Trigonal Ge2Sn3S6Se4 from first principles

This crystal was derived from Ti2Sn3S6Se4 (P3m1; itself made from SnS2 by substitution) by replacing Ti by Ge.

The geometry is from r2SCAN+D3(BJ) (VASP, 500 eV cutoff) under symmetry constraints. Single-point runs followed with the hybrid HSE06+D3(BJ) (VASP). Values from rev-vdW-DF2 (Quantum ESPRESSO) follow a separate relaxation.

Computing times, on virtual CPUs of a shared Intel Xeon server
Method | k-points | One run
r2SCAN+D3(BJ) (VASP) | 8×8×1 | not given
r2SCAN+D3(BJ) (GPAW) | 8×8×1 | 22 min on 8 CPUs
rev-vdW-DF2 (Quantum ESPRESSO) | 8×8×1 | not given
GLLB-SC (GPAW) | 8×8×1 | 2.7 min on 2 CPUs
HSE06+D3(BJ) (VASP) | 4×4×1 | not given
One run is the wall time to compute the 15-atom cell from scratch, at fixed geometry with those k-points, plus any analysis of its bands, orbitals and charges, which differs between methods.

The formation energy's elemental references include the S8 molecule.

The crystal is trigonal (P3m1). Its primitive cell in extended XYZ format, in Å:
15
Lattice="3.6327 0 0 -1.8163 3.146 0 0 0 30.029" pbc="T T T"
S 0 2.097 7.664
S 1.816 1.049 10.507
S 1.816 1.049 16.415
S 0 2.097 19.358
S 1.816 1.049 22.376
S 1.816 1.049 28.593
Ge 0 0 6.334
Ge 0 0 11.84
Se 0 2.097 1.675
Se 1.816 1.049 4.863
Se 0 2.097 13.307
Se 0 2.097 25.484
Sn 0 0 0.043
Sn 0 0 17.889
Sn 0 0 23.854

Property | Method and value
Band gap (eV) | r2SCAN+D3(BJ) gives 0.40, HSE06+D3(BJ) gives 0.85, rev-vdW-DF2 gives 0.12
Formation energy (eV/atom) | r2SCAN+D3(BJ) gives −0.389, rev-vdW-DF2 gives −0.325
Volume per atom (Å³) | r2SCAN+D3(BJ) gives 22.88, rev-vdW-DF2 gives 22.97
Harmonic-mean electron mass (m_e) | r2SCAN+D3(BJ) gives 0.570

In r2SCAN+D3(BJ) the gap is indirect; the valence edge is mainly Se p; the conduction edge is mainly Ge s, Se p and S p. VdW-DF2 in the program VASP disagrees on the volume per atom, giving 25.86 Å³.

At 0 K, the machine-learned potential PET-OMat-S+D3(BJ) finds no imaginary vibration in a supercell of 60 atoms.